Crystal record: SrThBr6 (R-3)

This crystal was modelled from SrThCl6 (R-3) by replacing Cl by Br.

How was it computed?
Structure relaxed by r2SCAN in our DFT code. Relaxed separately: the hybrid HSE06 (our DFT code), PBEsol (our DFT code) and the machine-learned potential PET-MAD-S 1.6.

Computing times, on virtual CPUs of a shared AMD EPYC server
Method | k-points | One run
r2SCAN (our DFT code) | 4×4×4 | 38 s on 1 CPU
PBEsol (our DFT code) | 4×4×4 | 19 s on 1 CPU
revTPSS (VASP) | 4×4×4 | not given
HSE06 (our DFT code) | 4×4×4 | 51 s on 2 CPUs
r2SCAN0 (VASP) | 3×3×3 | not given
PET-MAD-S 1.6 | n/a | under 1 s on 1 CPU
One run is the wall time to compute the 8-atom cell from scratch, at fixed geometry with those k-points, plus any analysis of its bands, orbitals and charges, which differs between methods. Semilocal runs correct the energies, forces and stresses of r2SCAN0 (VASP) for a coarse k-mesh, and a single run's time leaves them out.

Spin-orbit coupling is left out of the properties listed below, though the crystal holds Th. The formation energy's elemental references include the Br2 molecule.

What does the calculation predict?
Property | r2SCAN | HSE06 | PBEsol | PET-MAD-S 1.6
Band gap (eV) | 4.39 | 5.53 | 4.05 | n/a
Formation energy (eV/atom) | −2.264 | −2.124 | −2.004 | −2.269
Volume per atom (Å³) | 38.01 | 39.52 | 36.58 | 37.95
Mean static permittivity | n/a | n/a | 7.9 | n/a
Bulk modulus (GPa) | n/a | n/a | 11 | 12
Long-wavelength refractive index | n/a | n/a | 1.86 | n/a
Shear modulus (GPa) | n/a | n/a | 6 | 8
Debye temperature from elasticity (K) | n/a | n/a | 113 | 134

In r2SCAN the gap is nearly direct; the valence edge is mainly Br p; the conduction edge is mainly Th f.

What is known of its stability?
At 0 K, r2SCAN finds no imaginary vibration at the zone centre.

Where are the atoms?
The crystal is trigonal (R-3). Its primitive cell in fractional coordinates:
a, b, c = 7.938, 7.938, 7.938 Å; α, β, γ = 54°, 54°, 54°
Br 0.735 0.0883 0.4346
Br 0.265 0.9117 0.5654
Br 0.0883 0.4346 0.735
Br 0.9117 0.5654 0.265
Br 0.4346 0.735 0.0883
Br 0.5654 0.265 0.9117
Sr 0 0 0
Th 0.5 0.5 0.5

Sr has 6 Br at 3.07 Å; Th has 6 Br at 2.85 Å.